CrRuCoGa (P-43m)

The starting structure is that of VMnCoGa (P-43m), with V replaced by Cr, and Mn replaced by Ru.

Method
VASP relaxed the atoms and the lattice in PBE, with PBE PAW potentials (Cr_pv, Co, Ga_d, Ru_pv), a 520 eV cutoff, Gaussian smearing of 0.1 eV and 5×5×5 k-points along the computed cell's own vectors. The spins are collinear and spin–orbit coupling is left out, so no moment has an orbital part. An atom's moment is the part within a sphere round it, so the atoms' moments needn't add up to the cell's. In a test, such moments on V to Ni lay typically 0.2 to 0.4 μB from measured ordered moments. In a test, a search of spin orders like the one below ended with antiparallel spins for three in four known antiferromagnets, and with parallel ones for seven in eight ferromagnets.

Computing times, on virtual CPUs of a shared server
Method | k-points | Work | Runs | Total CPU time
PBE (VASP) | 5×5×5 | 1 cell of 16 atoms, relaxed | 4 | 62 min
A total includes any relaxation, mostly from another method's geometry, and further runs for band edges, spin states, other properties or references, whose cells and meshes can differ.

The PBE formation energy is against the pure elements, each relaxed by the same method, and has no fitted corrections. In a test on known compounds, such values lay typically 0.05 eV per atom from measured enthalpies, and over 0.18 in one case of ten. It doesn't show whether the crystal is stable against other compounds.

Structure
The crystal is cubic (P-43m). Its 16-atom cell in JSON:
{"lattice_angstrom": [[5.871, 0.0, 0.0], [0.0, 5.871, 0.0], [0.0, 0.0, 5.871]], "species": ["Cr", "Cr", "Cr", "Cr", "Co", "Co", "Co", "Co", "Ga", "Ga", "Ga", "Ga", "Ru", "Ru", "Ru", "Ru"], "fractional": [[0.2483, 0.2483, 0.2483], [0.7517, 0.7517, 0.2483], [0.2483, 0.7517, 0.7517], [0.7517, 0.2483, 0.7517], [0.0, 0.0, 0.0], [0.5, 0.0, 0.0], [0.0, 0.5, 0.0], [0.0, 0.0, 0.5], [0.7611, 0.7611, 0.7611], [0.2389, 0.2389, 0.7611], [0.2389, 0.7611, 0.2389], [0.7611, 0.2389, 0.2389], [0.5, 0.5, 0.0], [0.5, 0.0, 0.5], [0.0, 0.5, 0.5], [0.5, 0.5, 0.5]]}

Spin moments in μB, in the same order of atoms:
PBE: 1.69 1.69 1.69 1.69 0.77 0.68 0.68 0.68 −0.04 −0.04 −0.04 −0.04 −0.29 −0.29 −0.29 −0.27

Results
Net spin moment of the 16-atom cell: PBE gives 8.30 μB
Formation energy: PBE gives −0.130 eV/atom
Volume: PBE gives 12.65 Å³ per atom

In PBE the state given has parallel spins, and no gap or one of under 0.1 eV. Its spins started with sizes of 3 μB on Cr and 2.5 μB on Co. The crystal was first relaxed from a start with parallel spins, and two other patterns of signs were then tried at that geometry. The first state is the one given. The nearest other had antiparallel spins that don't cancel, with a net moment of 5.05 μB for this cell, and lay 14 meV per atom of Co or Cr above it. An order that wasn't tried may lie lower. The relaxation kept the symmetry of the atoms and their starting spins. Any distortions of under 0.02 Å were then averaged out.